Relaxed structures: Sn2SSe3

The S and Se atoms of Sn2SSe3 were arranged in different patterns on the sites that they share. All patterns used one cell of 12 atoms with 8 of these sites, and the atoms and the lattice relaxed.

Sn2SSe3 (Cm), Cm order with 50% unlike pairs, relaxed in r2SCAN+D3(BJ):
{"group": "Cm", "cell": {"a": 11.125, "b": 6.597, "c": 6.345, "beta": 124.22}, "sites": [["S", "2a", 0.1322, 0, 0.9216], ["Se", "2a", 0.1386, 0.5, 0.3645], ["Se", "2a", 0.36, 0.5, 0.0908], ["Se", "2a", 0.3659, 0, 0.6313], ["Sn", "4b", 0.4998, 0.2514, 0.9983]]}

Sn2SSe3 (Cm), Cm order with 50% unlike pairs, relaxed in rVV10:
{"group": "Cm", "cell": {"a": 11.167, "b": 6.697, "c": 6.107, "beta": 122.83}, "sites": [["S", "2a", 0.1326, 0, 0.9092], ["Se", "2a", 0.1417, 0.5, 0.3809], ["Se", "2a", 0.3596, 0.5, 0.1065], ["Se", "2a", 0.3631, 0, 0.6131], ["Sn", "4b", 0.4995, 0.2514, 0.9975]]}

Sn2SSe3 (Cm), Cm order with 50% unlike pairs, relaxed in r2SCAN+D3(BJ)-ATM:
{"group": "Cm", "cell": {"a": 11.177, "b": 6.603, "c": 6.378, "beta": 124.24}, "sites": [["S", "2a", 0.1319, 0, 0.9231], ["Se", "2a", 0.1383, 0.5, 0.3626], ["Se", "2a", 0.36, 0.5, 0.089], ["Se", "2a", 0.3664, 0, 0.6333], ["Sn", "4b", 0.4998, 0.2514, 0.9984]]}

Sn2SSe3 (C2/m), C2/m order with 46% unlike pairs, unstable to distortion according to a learned potential, relaxed in r2SCAN+D3(BJ):
{"group": "C2/m", "cell": {"a": 11.114, "b": 6.598, "c": 11.228, "beta": 110.48}, "sites": [["S", "4i", 0.0822, 0, 0.7122], ["Se", "4i", 0.0615, 0.5, 0.2054], ["Se", "4i", 0.2029, 0.5, 0.5669], ["Se", "4i", 0.2035, 0, 0.0671], ["Sn", "8j", 0.2472, 0.2514, 0.25]]}

Sn2SSe3 (C2/m), C2/m order with 46% unlike pairs, unstable to distortion according to a learned potential, relaxed in rVV10:
{"group": "C2/m", "cell": {"a": 11.165, "b": 6.697, "c": 11.235, "beta": 113.78}, "sites": [["S", "4i", 0.0761, 0, 0.7052], ["Se", "4i", 0.0527, 0.5, 0.1979], ["Se", "4i", 0.1965, 0.5, 0.5575], ["Se", "4i", 0.1979, 0, 0.059], ["Sn", "8j", 0.2467, 0.2514, 0.2506]]}

Sn2SSe3 (C2/m), C2/m order with 46% unlike pairs, unstable to distortion according to a learned potential, relaxed in r2SCAN+D3(BJ)-ATM:
{"group": "C2/m", "cell": {"a": 11.17, "b": 6.604, "c": 11.285, "beta": 110.56}, "sites": [["S", "4i", 0.0832, 0, 0.7129], ["Se", "4i", 0.0623, 0.5, 0.206], ["Se", "4i", 0.2032, 0.5, 0.5679], ["Se", "4i", 0.2039, 0, 0.0679], ["Sn", "8j", 0.2471, 0.2514, 0.2499]]}

Sn2SSe3 (Cm), Cm order with 46% unlike pairs, unstable to distortion according to a learned potential, relaxed in r2SCAN+D3(BJ):
{"group": "Cm", "cell": {"a": 11.171, "b": 6.598, "c": 11.172, "beta": 110.67}, "sites": [["S", "2a", 0.3286, 0.5, 0.4639], ["S", "2a", 0.4593, 0.5, 0.8268], ["Se", "2a", 0.0409, 0, 0.1816], ["Se", "2a", 0.0443, 0.5, 0.683], ["Se", "2a", 0.181, 0.5, 0.0432], ["Se", "2a", 0.1827, 0, 0.5418], ["Se", "2a", 0.3121, 0, 0.9446], ["Se", "2a", 0.447, 0, 0.3147], ["Sn", "4b", 0.4967, 0.2516, 0.9965], ["Sn", "4b", 0.498, 0.2516, 0.4992]]}

Sn2SSe3 (Cm), Cm order with 46% unlike pairs, unstable to distortion according to a learned potential, relaxed in rVV10:
{"group": "Cm", "cell": {"a": 11.201, "b": 6.697, "c": 11.199, "beta": 113.89}, "sites": [["S", "2a", 0.3228, 0.5, 0.4579], ["S", "2a", 0.4529, 0.5, 0.8201], ["Se", "2a", 0.0465, 0, 0.1899], ["Se", "2a", 0.0515, 0.5, 0.6912], ["Se", "2a", 0.1885, 0.5, 0.0503], ["Se", "2a", 0.1915, 0, 0.5479], ["Se", "2a", 0.3024, 0, 0.9379], ["Se", "2a", 0.4407, 0, 0.3055], ["Sn", "4b", 0.4956, 0.2515, 0.9965], ["Sn", "4b", 0.4986, 0.2515, 0.4986]]}

Sn2SSe3 (Cm), Cm order with 46% unlike pairs, unstable to distortion according to a learned potential, relaxed in r2SCAN+D3(BJ)-ATM:
{"group": "Cm", "cell": {"a": 11.229, "b": 6.604, "c": 11.227, "beta": 110.77}, "sites": [["S", "2a", 0.3293, 0.5, 0.4642], ["S", "2a", 0.4601, 0.5, 0.8278], ["Se", "2a", 0.0404, 0, 0.1808], ["Se", "2a", 0.0434, 0.5, 0.6821], ["Se", "2a", 0.1802, 0.5, 0.0427], ["Se", "2a", 0.1817, 0, 0.5414], ["Se", "2a", 0.3133, 0, 0.9449], ["Se", "2a", 0.4473, 0, 0.3156], ["Sn", "4b", 0.497, 0.2516, 0.9966], ["Sn", "4b", 0.4978, 0.2516, 0.4992]]}

Sn2SSe3 (C2/m), C2/m order with 39% unlike pairs, unstable to distortion according to a learned potential, relaxed in r2SCAN+D3(BJ):
{"group": "C2/m", "cell": {"a": 11.235, "b": 6.6, "c": 11.021, "beta": 109.49}, "sites": [["S", "4i", 0.2219, 0.5, 0.577], ["Se", "4i", 0.0602, 0.5, 0.2101], ["Se", "4i", 0.0759, 0, 0.6977], ["Se", "4i", 0.2015, 0, 0.0661], ["Sn", "8j", 0.2418, 0.2489, 0.2525]]}

Sn2SSe3 (C2/m), C2/m order with 39% unlike pairs, unstable to distortion according to a learned potential, relaxed in rVV10:
{"group": "C2/m", "cell": {"a": 11.247, "b": 6.7, "c": 11.046, "beta": 112.42}, "sites": [["S", "4i", 0.2167, 0.5, 0.5714], ["Se", "4i", 0.0507, 0.5, 0.2033], ["Se", "4i", 0.0691, 0, 0.6923], ["Se", "4i", 0.1951, 0, 0.0576], ["Sn", "8j", 0.2404, 0.249, 0.2517]]}

Sn2SSe3 (C2/m), C2/m order with 39% unlike pairs, unstable to distortion according to a learned potential, relaxed in r2SCAN+D3(BJ)-ATM:
{"group": "C2/m", "cell": {"a": 11.289, "b": 6.606, "c": 11.074, "beta": 109.56}, "sites": [["S", "4i", 0.2228, 0.5, 0.578], ["Se", "4i", 0.0607, 0.5, 0.2105], ["Se", "4i", 0.0771, 0, 0.6982], ["Se", "4i", 0.2017, 0, 0.0669], ["Sn", "8j", 0.2414, 0.2488, 0.2523]]}
